Crystal record: Mn4Pt2LiCu (C222)

This crystal was modelled from Mn2PtCu (I-4m2) by replacing 50% of the Cu by Ag in an ordered pattern, then replacing Ag by Li.

Our DFT code relaxed the cell in r2SCAN, with our DFT code's soft PAW datasets, plane waves to 500 eV, Gaussian smearing of 0.1 eV. A copy was also relaxed with the hybrid HSE06 (our DFT code) and PBEsol (our DFT code).

Computing times, on virtual CPUs of a shared AMD EPYC server
Method | k-points | One run
r2SCAN (our DFT code) | 8×8×7 | 1.7 min on 2 CPUs
r2SCAN (GPAW) | 8×8×7 | not given
PBEsol (our DFT code) | 8×8×7 | 2.4 min on 1 CPU
r2SCAN (our DFT code, second run) | 8×8×7 | 2 min on 1 CPU
HSE06 (our DFT code) | 7×7×6 | 1.8 min on 8 CPUs
PBEsol+DMFT (w2dynamics) | 8×8×6 | not given
One run is the wall time to compute the 8-atom cell from scratch, at fixed geometry with those k-points, plus any analysis of its bands, orbitals and charges, which differs between methods. DMFT's k-points and times are for primitive cells, which can have fewer atoms, and one run covers its bands and all the iterations of its loop.

r2SCAN tends to overstate a metal's moments. The formation energy's elemental references include antiferromagnetic fcc Mn. HSE06 tends to make a metal's bands too wide and its moments too large, so a GGA is often nearer to measurement. The density of states is a broadened average over interpolated bands, and can be 20% or more from the value at the Fermi level itself. Bulk Mn4Pt2LiCu was computed with one antiparallel order, which can lower its symmetry. At its relaxed geometry under PBEsol, the parallel order ends about 445 meV per magnetic atom higher, and no other order was tried. That test may not hold for r2SCAN, which finds much larger moments.

Method | Formation energy (eV/atom) | Spin moment per atom (μB) | Volume per atom (Å³) | Density of states at E_F (states/eV per atom)
r2SCAN | −0.463 | 0.01 | 13.93 | 0.42
HSE06 | −0.501 | 0.03 | 14.75 | 0.33
PBEsol | −0.177 | 0.03 | 12.86 | 0.54

It has no band gap in r2SCAN. It has none in HSE06 either. Dynamical mean-field theory (PBEsol+DMFT in w2dynamics; U = 9.4 eV and J = 0.98 eV on Cu d; U = 6 eV and J = 0.76 eV on Mn d) describes the paramagnet at 600 K. Such results depend on U and J. The paramagnet is a bad metal, in which d electrons of Mn scatter too strongly to form quasiparticles, so it has no mass enhancement. It has unscreened d moments of up to 3.8 μB.

At 0 K, the machine-learned potential SevenNet-l3i5 finds it unstable, with imaginary vibration in a supercell of 64 atoms (down to 36i cm⁻¹).

The crystal is orthorhombic, C222 (No. 21), with a = 5.331 Å, b = 7.838 Å, c = 5.334 Å. Its sites are Mn 4k (1/4, 1/4, 0.744), 2c (0, 1/2, 1/2), 2a (0, 0, 0); Li 2b (0, 1/2, 0); Cu 2d (0, 0, 1/2); Pt 4k (1/4, 1/4, 0.246).